Magnetic moments of K2LiCoP2 (Ibam)

The starting structure is that of K2LiAlP2 (Ibam), with Al replaced by Co.

VASP relaxed the atoms and the lattice in PBE, with PBE PAW potentials (Li_sv, P, K_sv, Co), a 520 eV cutoff, Gaussian smearing of 0.1 eV and 5×5×5 k-points along the computed cell's own vectors. The spins are collinear and spin–orbit coupling is left out, so no moment has an orbital part. An atom's moment is the part within a sphere round it, so the atoms' moments needn't add up to the cell's. In a test, a search of spin orders like the one below ended with antiparallel spins for three in four known antiferromagnets, and with parallel ones for seven in eight ferromagnets.

Computing times, on virtual CPUs of a shared Intel Xeon server
Method | k-points | Work | Runs | Total CPU time
PBE (VASP) | 5×5×5 | 1 cell of 12 atoms, relaxed | 13 | 13 h
A total includes any relaxation, mostly from another method's geometry, and further runs for band edges, spin states, other properties or references, whose cells and meshes can differ.

The PBE formation energy is against the pure elements, each relaxed by the same method, and has no fitted corrections. In a test on known compounds, such values lay typically 0.05 eV per atom from measured enthalpies, and over 0.18 in one case of ten. It doesn't show whether the crystal is stable against other compounds.

The crystal is orthorhombic (Ibam). Its 12-atom cell in JSON:
{"lattice_angstrom": [[0.0, 0.0, 5.8978], [5.9717, 0.0, 0.0], [-2.9858, 7.4352, 2.9489]], "species": ["Li", "Li", "P", "P", "P", "P", "K", "K", "K", "K", "Co", "Co"], "fractional": [[0.25, 0.5, 0.0], [0.75, 0.5, 0.0], [0.0772, 0.7178, 0.8456], [0.5772, 0.1278, 0.8456], [0.4228, 0.8722, 0.1544], [0.9228, 0.2822, 0.1544], [0.1699, 0.1075, 0.6602], [0.8301, 0.8925, 0.3398], [0.3301, 0.4473, 0.3398], [0.6699, 0.5527, 0.6602], [0.25, 0.0, 0.0], [0.75, 0.0, 0.0]]}

Spin moments in μB, in the same order of atoms:
PBE: 0.00 0.00 0.00 0.00 0.00 0.00 0.00 0.00 0.00 0.00 0.01 0.01

Net spin moment of the 12-atom cell: PBE gives 0.02 μB
Formation energy: PBE gives −0.402 eV/atom
Volume: PBE gives 21.82 Å³ per atom

In PBE the state given has no atom with a moment of 0.1 μB or more, and no gap or one of under 0.1 eV. Its spins started with sizes of 2.5 μB on Co. The crystal was first relaxed from a start with parallel spins, and two other patterns of signs were then tried at that geometry. The first state is the one given. The nearest other had no atom with a moment of 0.1 μB or more, with a net moment of 0.00 μB for this cell, and lay within 1 meV per atom of Co of it, above or below. So small a difference leaves the true order open. The relaxation kept the symmetry of the atoms and their starting spins. Any distortions of under 0.02 Å were then averaged out.